Orthorhombic Ba2Sn3Ge from first principles

Ba2Sn3Ge was modelled from BaSi2 (P6/mmm) by replacing 25% of the Si by Ge in an ordered pattern, then replacing Si by Sn.

We optimised the atoms and lattice with plane-wave PBEsol in VASP, keeping the symmetry.

Computing times, on virtual CPUs of a shared Intel Xeon server
Method | k-points | One run
PBEsol (VASP) | 9×9×9 | 3.2 min on 4 CPUs
MS-B86bl (VASP) | 9×9×9 | 2.8 min on 8 CPUs
One run is the wall time to compute the 6-atom cell from scratch, at fixed geometry with those k-points, plus any analysis of its bands, orbitals and charges, which differs between methods.

The density of states is a broadened average over interpolated bands, and can be 20% or more from the value at the Fermi level itself.

The crystal is orthorhombic (Imm2). Its primitive cell in extended XYZ format, in Å:
6
Lattice="4.8035 0 0 2.4017 4.2668 4.7798 -2.4017 -4.2668 4.7798" pbc="T T T"
Ge 2.402 -1.435 7.17
Sn 2.402 -1.388 2.39
Sn 2.402 1.535 2.39
Sn 2.402 1.287 7.17
Ba 4.803 0.001 0.012
Ba 4.803 0.001 4.768

Property | PBEsol
Formation energy (eV/atom) | −0.553
Volume per atom (Å³) | 32.65
Density of states at E_F (states/eV per atom) | 0.49

It has no band gap in PBEsol. The machine-learned potential PET-OMAD-S has no result, as it relaxes the parent to another structure.